Rb2SiSb2 (Ibam)

This crystal was modelled from Rb2SnSb2 (Ibam) by replacing Sn by Si.

The geometry is from HSE06 (our DFT code, 420 eV cutoff) under symmetry constraints. Single-point runs followed with rSCAN (VASP). Values from r2SCAN (our DFT code) and the machine-learned potential SevenNet-0+D3(BJ) follow a separate relaxation.

Computing times, on virtual CPUs of a shared AMD EPYC server
Method | k-points | One run
HSE06 (our DFT code) | 3×3×3 | 38 s on 2 CPUs
r2SCAN (our DFT code) | 5×5×5 | 77 s on 1 CPU
rSCAN (VASP) | 5×5×5 | not given
DD-RSH-CAM (VASP) | 3×3×3 | not given
SevenNet-0+D3(BJ) | n/a | under 1 s on 1 CPU
One run is the wall time to compute the 10-atom cell from scratch, at fixed geometry with those k-points, plus any analysis of its bands, orbitals and charges, which differs between methods. One run of DD-RSH-CAM (VASP) leaves out the run for its permittivity. Semilocal runs correct the energies, forces and stresses of HSE06 (our DFT code) for a coarse k-mesh, and a single run's time leaves them out.

Spin-orbit coupling is left out of the properties listed below, though the crystal holds Sb.

Property | HSE06 | r2SCAN | SevenNet-0+D3(BJ) | rSCAN
Band gap (eV) | 1.18 | 0.84 | n/a | 0.81
Formation energy (eV/atom) | −0.359 | −0.423 | −0.322 | n/a
Volume per atom (Å³) | 39.60 | 39.52 | 38.01 | n/a
Bulk modulus (GPa) | 16 | 17 | 12 | n/a
Harmonic-mean electron mass (m_e) | n/a | 0.961 | n/a | n/a
Harmonic-mean hole mass (m_e) | n/a | 0.72 | n/a | n/a
Shear modulus (GPa) | 8 | 8 | 6 | n/a
Debye temperature from elasticity (K) | 144 | 141 | 126 | n/a
Highest TO phonon at Γ (cm⁻¹) | n/a | n/a | 304 | n/a

In HSE06 the gap is indirect. Local-orbital LDA in the program CP2K disagrees on the band gap, giving 0.45 eV. rVV10 in the program VASP disagrees on the band gap, giving 0.47 eV.

At 0 K, PBEsol in our DFT code finds no imaginary vibration at the zone centre.

data_Rb2SiSb2
_symmetry_space_group_name_H-M 'Ibam'
_symmetry_Int_Tables_number 72
_cell_length_a 7.673
_cell_length_b 14.679
_cell_length_c 7.032
_cell_angle_alpha 90
_cell_angle_beta 90
_cell_angle_gamma 90
loop_
_atom_site_label
_atom_site_fract_x
_atom_site_fract_y
_atom_site_fract_z
Rb1 0.3313 0.1397 0
Si1 0 0 0.25
Sb1 0.3404 0.3992 0